Relaxed structures: Zr6GaSi

In Zr6GaSi, every Ga atom was replaced by Al, Ge or In. Each began in the structure of Zr6GaSi, and the atoms and the lattice relaxed within its symmetry.

Zr6AlSi (P-6m2), relaxed in PBEsol (GPAW):
{"group": "P-6m2", "cell": {"a": 6.059, "c": 4.967}, "sites": [["Al", "1e", "2/3", "1/3", 0], ["Si", "1b", 0, 0, 0.5], ["Zr", "3j", 0.1604, 0.3207, 0], ["Zr", "3k", 0.504, 0.008, 0.5]]}

Zr6GeSi (P-6m2), unstable to distortion according to a learned potential, relaxed in PBEsol (GPAW):
{"group": "P-6m2", "cell": {"a": 6.025, "c": 4.94}, "sites": [["Ge", "1e", "2/3", "1/3", 0], ["Si", "1b", 0, 0, 0.5], ["Zr", "3j", 0.1613, 0.3226, 0], ["Zr", "3k", 0.5046, 0.0092, 0.5]]}

Zr6InSi (P-6m2), relaxed in PBEsol (GPAW):
{"group": "P-6m2", "cell": {"a": 6.109, "c": 5.039}, "sites": [["In", "1e", "2/3", "1/3", 0], ["Si", "1b", 0, 0, 0.5], ["Zr", "3j", 0.1612, 0.3224, 0], ["Zr", "3k", 0.5014, 0.0029, 0.5]]}
